Computed properties of AsSi2TaO8 (I-4m2)

AsSi2TaO8 was built from BiSi2TaO8 (I-4m2; itself made from HfSiO4 by substitution) by replacing Bi by As.

Method
We optimised the atoms and lattice with plane-wave PBE in VASP, keeping the symmetry. We then ran the hybrid HSE06@PBE (GPAW) on the result. For comparison we relaxed it with the machine-learned potential MACE-MPA-0.

Computing times, on virtual CPUs of a shared server
Method | k-points | One run
PBE (VASP) | 6×6×6 | not given
HSE06@PBE (GPAW) | 3×3×3 | 2.3 min on 2 CPUs
MACE-MPA-0 | n/a | under 1 s on 1 CPU
One run is the wall time to compute the 12-atom cell from scratch, at fixed geometry with those k-points, plus any analysis of its bands, orbitals and charges, which differs between methods.

The HSE06@PBE k-mesh misses a band edge, which was reached by a step of 0.65 eV along the PBE bands.

Structure
{"space_group": "I-4m2 (No. 119)", "abc_angstrom": [6.591, 6.591, 5.983], "angles": [90, 90, 90], "sites": [["O", "8i", 0, 0.1944, 0.3279], ["O", "8i", 0.3219, 0, 0.0581], ["Si", "2d", 0.5, 0, 0.25], ["Si", "2b", 0, 0, 0.5], ["Ta", "2c", 0, 0.5, 0.25], ["As", "2a", 0, 0, 0]]}

Ta has 8 O at 2.07 to 2.19 Å; Si has 4 O at 1.64 Å; As has 8 O at 2.15 to 2.34 Å.

Stability
At 0 K, MACE-MPA-0 finds it unstable, with imaginary vibration at the zone centre (down to 141i cm⁻¹).

Properties
Property | Method and value
Band gap (eV) | PBE gives 2.23, HSE06@PBE gives 3.65
Formation energy (eV/atom) | PBE gives −2.294, MACE-MPA-0 gives −2.435
Volume per atom (Å³) | PBE gives 10.83, MACE-MPA-0 gives 10.89
Harmonic-mean electron mass (m_e) | PBE gives 0.850
Harmonic-mean hole mass (m_e) | PBE gives 0.56

In PBE the gap is direct; the valence edge is mainly O p and As s; the conduction edge is mainly Ta d.